Relaxed structures: MgPd3

In MgPd3, every Pd atom was replaced by Zr or Ag. Each began in the structure of MgPd3, and the atoms and the lattice relaxed within its symmetry.

MgAg3 (Pm-3m), held on the lattice of MgPd3, relaxed in PBEsol (VASP):
{"group": "Pm-3m", "cell": {"a": 3.906}, "sites": [["Ag", "3c", 0, 0.5, 0.5], ["Mg", "1a", 0, 0, 0]]}
